Relaxed structures: In7AlP4As4

One point defect at a time was put into In7AlP4As4: As vacancy (next to 4 In); P-on-As antisite (next to 4 In). The perfect cell has 32 atoms. Its lattice was held, and the atoms relaxed.

In7AlP4As4 (Cmm2), relaxed in r2SCAN:
{"group": "Cmm2", "cell": {"a": 8.404, "b": 8.419, "c": 11.903}, "sites": [["Al", "2b", 0, 0.5, 0.37], ["As", "4e", 0, 0.2488, 0.0024], ["As", "4e", 0, 0.2627, 0.492], ["In", "2a", 0, 0, 0.3725], ["In", "2a", 0, 0, 0.871], ["In", "2b", 0, 0.5, 0.8712], ["In", "4c", 0.25, 0.25, 0.134], ["In", "4c", 0.25, 0.25, 0.6241], ["P", "4d", 0.2382, 0.5, 0.2579], ["P", "4d", 0.2489, 0, 0.7474]]}

In7AlP4As4 (Cmm2), relaxed in PBEsol:
{"group": "Cmm2", "cell": {"a": 8.372, "b": 8.385, "c": 11.856}, "sites": [["Al", "2b", 0, 0.5, 0.3696], ["As", "4e", 0, 0.2489, 0.0023], ["As", "4e", 0, 0.2625, 0.4923], ["In", "2a", 0, 0, 0.3725], ["In", "2a", 0, 0, 0.8708], ["In", "2b", 0, 0.5, 0.8709], ["In", "4c", 0.25, 0.25, 0.134], ["In", "4c", 0.25, 0.25, 0.6244], ["P", "4d", 0.2389, 0.5, 0.2577], ["P", "4d", 0.249, 0, 0.7475]]}

In7AlP4As4 (Cmm2), relaxed in r2SCAN+D3(BJ)-ATM:
{"group": "Cmm2", "cell": {"a": 8.374, "b": 8.389, "c": 11.86}, "sites": [["Al", "2b", 0, 0.5, 0.3699], ["As", "4e", 0, 0.2488, 0.0024], ["As", "4e", 0, 0.2628, 0.492], ["In", "2a", 0, 0, 0.3725], ["In", "2a", 0, 0, 0.8709], ["In", "2b", 0, 0.5, 0.8711], ["In", "4c", 0.25, 0.25, 0.134], ["In", "4c", 0.25, 0.25, 0.6241], ["P", "4d", 0.2382, 0.5, 0.2579], ["P", "4d", 0.249, 0, 0.7474]]}

A neutral As vacancy (next to 4 In) in In7AlP4As4 (Cmm2), 32-atom cell, relaxed in r2SCAN:
31
Lattice="0 8.4045 0 -8.4188 0 0 4.2094 -4.2022 11.9028" pbc="T T T"
As -6.326 4.202 0.043
As -2.079 4.202 0.033
As -1.986 0 0.073
In -6.473 1.906 1.374
In -6.473 6.499 1.374
In -2.176 2.112 1.63
In -2.176 6.293 1.63
P -4.358 1.954 2.975
P -4.358 6.451 2.975
P -0.035 2.17 3.066
P -0.035 6.234 3.066
In -4.33 4.202 4.312
Al -4.254 0 4.381
Al -0.019 4.202 4.374
In -0.023 0 4.489
As -2.077 4.202 5.767
As -6.197 0 5.928
As -2.263 0 5.879
As 1.965 4.202 5.868
In -2.162 -2.142 7.417
In -2.162 2.142 7.417
In 2.196 -2.134 7.489
In 2.196 2.134 7.489
P -0.008 -2.062 8.873
P -0.008 2.062 8.873
P -4.145 -2.232 9.04
P -4.145 2.232 9.04
In 0.365 4.202 10.158
In -4.169 0 10.317
In 0.004 0 10.426
In -3.735 4.202 10.838

A neutral As vacancy (next to 4 In) in In7AlP4As4 (Cmm2), 32-atom cell, relaxed in PBEsol:
31
Lattice="0 8.3715 0 -8.3849 0 0 4.1925 -4.1858 11.856" pbc="T T T"
As -2.023 0 0.025
As -6.294 4.186 0.036
As -2.087 4.186 0.026
In -6.368 1.896 1.4
In -6.368 6.475 1.4
In -2.129 2.083 1.6
In -2.129 6.289 1.6
P -4.287 1.952 2.976
P 0.003 2.145 3.026
P 0.003 6.226 3.026
P -4.287 6.419 2.976
In -4.287 4.186 4.309
Al 0.014 4.186 4.325
Al -4.23 0 4.379
In 0.015 0 4.465
As -2.039 4.186 5.734
As -2.225 0 5.837
As 1.97 4.186 5.845
As -6.168 0 5.935
In -2.127 -2.122 7.377
In -2.127 2.122 7.377
In 2.145 -2.143 7.487
In 2.145 2.143 7.487
P -0.032 -2.087 8.868
P -0.032 2.087 8.868
P -4.129 -2.195 8.967
P -4.129 2.195 8.967
In -4.168 0 10.288
In -0.006 0 10.343
In 0.027 4.186 10.335
In -3.817 4.186 10.669

A neutral As vacancy (next to 4 In) in In7AlP4As4 (Cmm2), 32-atom cell, relaxed in r2SCAN+D3(BJ)-ATM:
31
Lattice="0 8.3743 0 -8.3889 0 0 4.1944 -4.1872 11.86" pbc="T T T"
As -6.304 4.187 0.05
As -2.07 4.187 0.032
As -1.973 0 0.072
In -6.452 1.884 1.355
In -6.452 6.49 1.355
In -2.168 2.104 1.627
In -2.168 6.27 1.627
P -4.349 1.944 2.958
P -4.349 6.431 2.958
P -0.029 2.159 3.052
P -0.029 6.215 3.052
In -4.322 4.187 4.287
Al -4.242 0 4.365
Al -0.016 4.187 4.353
In -0.02 0 4.477
As -2.073 4.187 5.734
As 1.957 4.187 5.848
As -6.173 0 5.916
As -2.257 0 5.857
In -2.156 -2.138 7.387
In -2.156 2.138 7.387
In 2.189 -2.13 7.47
In 2.189 2.13 7.47
P -0.012 -2.056 8.843
P -0.012 2.056 8.843
P -4.127 -2.231 9.014
P -4.127 2.231 9.014
In 0.355 4.187 10.13
In -4.15 0 10.279
In 0.001 0 10.391
In -3.704 4.187 10.813

A neutral P-on-As antisite (next to 4 In) in In7AlP4As4 (Cmm2), 32-atom cell, relaxed in r2SCAN:
32
Lattice="0 8.4045 0 -8.4188 0 0 4.2094 -4.2022 11.9028" pbc="T T T"
P -6.324 0 0.029
As -2.094 0 0.025
As -6.304 4.202 0.03
As -2.115 4.202 0.028
In -6.314 2.06 1.555
In -2.105 2.097 1.596
In -6.314 6.344 1.555
In -2.105 6.307 1.596
P -4.221 1.993 3.058
P 0.012 2.191 3.057
P 0.012 6.214 3.057
P -4.221 6.412 3.058
Al -4.215 0 4.408
In 0.007 0 4.44
In -4.222 4.202 4.415
Al 0.01 4.202 4.386
As -1.999 4.202 5.832
As -6.206 0 5.882
As -2.212 0 5.856
As 1.996 4.202 5.857
In -2.105 -2.107 7.422
In 2.105 -2.113 7.448
In -2.105 2.107 7.422
In 2.105 2.113 7.448
P -4.199 -2.122 8.909
P -0.01 -2.104 8.909
P -4.199 2.122 8.909
P -0.01 2.104 8.909
In -4.206 0 10.367
In -0.004 0 10.364
In -4.166 4.202 10.407
In -0.042 4.202 10.408

A neutral P-on-As antisite (next to 4 In) in In7AlP4As4 (Cmm2), 32-atom cell, relaxed in PBEsol:
32
Lattice="0 8.3715 0 -8.3849 0 0 4.1925 -4.1858 11.856" pbc="T T T"
P -6.297 0 0.028
As -2.087 0 0.023
As -6.28 4.186 0.03
As -2.106 4.186 0.027
In -6.288 2.05 1.548
In -6.288 6.322 1.548
In -2.096 2.089 1.591
In -2.096 6.283 1.591
P -4.205 1.99 3.042
P 0.013 2.176 3.041
P 0.013 6.196 3.041
P -4.205 6.381 3.042
Al -4.199 0 4.387
In 0.008 0 4.423
In -4.206 4.186 4.396
Al 0.011 4.186 4.362
As -2.201 0 5.836
As -1.994 4.186 5.81
As 1.99 4.186 5.837
As -6.183 0 5.864
In -2.096 -2.099 7.396
In 2.096 -2.106 7.424
In -2.096 2.099 7.396
In 2.096 2.106 7.424
P -4.181 -2.114 8.876
P -0.011 -2.097 8.875
P -4.181 2.114 8.876
P -0.011 2.097 8.875
In -4.189 0 10.323
In -0.004 0 10.322
In -4.148 4.186 10.366
In -0.044 4.186 10.367

A neutral P-on-As antisite (next to 4 In) in In7AlP4As4 (Cmm2), 32-atom cell, relaxed in r2SCAN+D3(BJ)-ATM:
32
Lattice="0 8.3743 0 -8.3889 0 0 4.1944 -4.1872 11.86" pbc="T T T"
P -6.301 0 0.029
As -2.087 0 0.025
As -6.282 4.187 0.031
As -2.108 4.187 0.028
In -6.292 2.052 1.55
In -2.097 2.09 1.592
In -6.292 6.322 1.55
In -2.097 6.285 1.592
P -4.206 1.986 3.047
P 0.013 2.183 3.046
P 0.013 6.192 3.046
P -4.206 6.389 3.047
Al -4.201 0 4.392
In 0.007 0 4.424
In -4.208 4.187 4.398
Al 0.011 4.187 4.369
As -2.204 0 5.834
As -1.992 4.187 5.81
As 1.989 4.187 5.836
As -6.184 0 5.861
In -2.097 -2.1 7.395
In 2.098 -2.106 7.421
In -2.097 2.1 7.395
In 2.098 2.106 7.421
P -4.184 -2.115 8.877
P -0.01 -2.097 8.877
P -4.184 2.115 8.877
P -0.01 2.097 8.877
In -4.191 0 10.329
In -0.004 0 10.326
In -4.151 4.187 10.369
In -0.042 4.187 10.371
